Computed properties of TiPtZnIn (F-43m)

TiPtZnIn was modelled from TiNiZnIn (F-43m) by replacing Ni by Pt.

We optimised the atoms and lattice with plane-wave r2SCAN in our DFT code, keeping the symmetry. For comparison we relaxed it with the hybrid HSE06 (our DFT code).

Computing times, on virtual CPUs of a shared AMD EPYC server
Method | k-points | One run
r2SCAN (our DFT code) | 11×11×11 | 26 s on 1 CPU
r2SCAN (VASP) | 11×11×11 | not given
SCAN (VASP) | 11×11×11 | not given
HSE06 (our DFT code) | 9×9×9 | 40 s on 4 CPUs
One run is the wall time to compute the 4-atom cell from scratch, at fixed geometry with those k-points, plus any analysis of its bands, orbitals and charges, which differs between methods.

A machine-learned potential finds that this structure, once disturbed, distorts and gains at least 8 meV per atom. The plasma energy is the unscreened one, from the bands' slopes on the Fermi surface, which was sampled on a fine grid of its own, and not on the k-mesh. It is not the plasmon's energy, which is shifted by transitions between bands. Among metals that have been measured, Drude fits to optical data mostly come within 10% of such values for simple and noble metals. They are up to about 40% lower for transition metals and their compounds, and lower still for strongly correlated ones. Spin-orbit coupling can matter with Pt: in tests on metals with 5d elements, it lowered the plasma energy by 5% typically and 17% at most. The product ρλ of resistivity and mean free path follows from the Fermi surface alone, which was sampled on a fine grid of its own, and not on the k-mesh. It assumes one mean free path λ for all electrons, and gives neither ρ nor λ by itself. The smaller it is, the less resistivity a thin film's or wire's surfaces add. As a guide to real films it is rough: among metals that have been measured, fits to resistivity against thickness match it for some, and are larger for most, at times tenfold. Spin-orbit coupling can matter with Pt: in tests on W and Pt, it raised ρλ by 10 to 25%. HSE06 tends to make a metal's bands too wide and its moments too large, so a GGA is often nearer to measurement.

The crystal is cubic (F-43m). Its primitive cell in extended XYZ format, in Å:
4
Lattice="0 3.2066 3.2066 3.2066 0 3.2066 3.2066 3.2066 0" pbc="T T T"
Ti 0 0 0
Pt 4.81 4.81 4.81
Zn 1.603 1.603 1.603
In 3.207 3.207 3.207

At 0 K, r2SCAN finds no imaginary vibration at the zone centre, though the machine-learned potential MACE-MPA-0 finds it unstable, with imaginary vibration in a supercell of 32 atoms (down to 44i cm⁻¹).

Formation energy (eV/atom): r2SCAN gives −0.484, HSE06 gives −0.512
Volume per atom (Å³): r2SCAN gives 16.49, HSE06 gives 16.51
Drude plasma energy (mean over directions), in eV: r2SCAN gives 4.15
Resistivity times mean free path, ρλ (mean over directions), in 10⁻¹⁶ Ω m²: r2SCAN gives 13.8

It has no band gap in r2SCAN. It has none in HSE06 either.